Computed properties of Fe4NiPt3 (I4/mmm)

Fe4NiPt3 was derived from FePt (P4/mmm) by replacing 25% of the Pt by Ni in an ordered pattern.

Structure relaxed by PBEsol in the program VASP. Relaxed separately: the machine-learned potential MACE-MPA-0.

Computing times, on virtual CPUs of a shared Intel Xeon server
Method | k-points | One run
PBEsol (VASP) | 9×9×9 | not given
MACE-MPA-0 | n/a | under 1 s on 1 CPU
PBEsol+DMFT (w2dynamics) | 10×10×10 | 12 min on 8 CPUs
One run is the wall time to compute the 8-atom cell from scratch, at fixed geometry with those k-points, plus any analysis of its bands, orbitals and charges, which differs between methods. DMFT's k-points and times are for primitive cells, which can have fewer atoms, and one run covers its bands and all the iterations of its loop.

The anisotropy is the energy with the spins across an axis, as a mean over such directions, less that with them along it. Here that axis is the crystal's main axis of symmetry. It is the spin-orbit part alone, with no dipolar or shape energy, for a perfectly ordered crystal at 0 K, from the magnetic force theorem on a finer k-mesh than the one listed (in the first method, 17×17×17). In tests on 17 metals, PBEsol gave the measured sign for 16, but came within a factor of two for only 10. Bulk Fe4NiPt3 was computed with parallel spins. At its relaxed geometry under PBEsol, the lower of two antiparallel starts ends about 75 meV per magnetic atom higher, and no other order was tried.

data_Fe4NiPt3
_symmetry_space_group_name_H-M 'I4/mmm'
_symmetry_Int_Tables_number 139
_cell_length_a 5.275
_cell_length_b 5.275
_cell_length_c 7.372
_cell_angle_alpha 90
_cell_angle_beta 90
_cell_angle_gamma 90
loop_
_atom_site_label
_atom_site_fract_x
_atom_site_fract_y
_atom_site_fract_z
Fe1 0.25 0.25 0.25
Ni1 0 0 0
Pt1 0 0 0.5
Pt2 0 0.5 0

Property | Method and value
Formation energy (eV/atom) | PBEsol gives −0.163, MACE-MPA-0 gives −0.183
Spin moment per atom (μB) | PBEsol gives 1.60
Volume per atom (Å³) | PBEsol gives 12.82, MACE-MPA-0 gives 13.51
Magnetocrystalline anisotropy (positive for an easy axis), in meV/atom | PBEsol gives 0.944

It has no band gap in PBEsol, and the states at the Fermi level are mainly Fe d and Pt d. Dynamical mean-field theory (PBEsol+DMFT in w2dynamics; U = 6.6 eV and J = 0.82 eV on Fe d; U = 8.5 eV and J = 0.93 eV on Ni d) describes the paramagnet at 600 K. Such results depend on U and J. The paramagnet is a bad metal, in which d electrons of Fe scatter too strongly to form quasiparticles, so it has no mass enhancement. It has unscreened d moments of up to 2.5 μB.

At 0 K, PBEsol finds no imaginary vibration at the zone centre. Its PBEsol energy of mixing from FePt and FeNi in the P4/mmm structure is +5 meV/atom.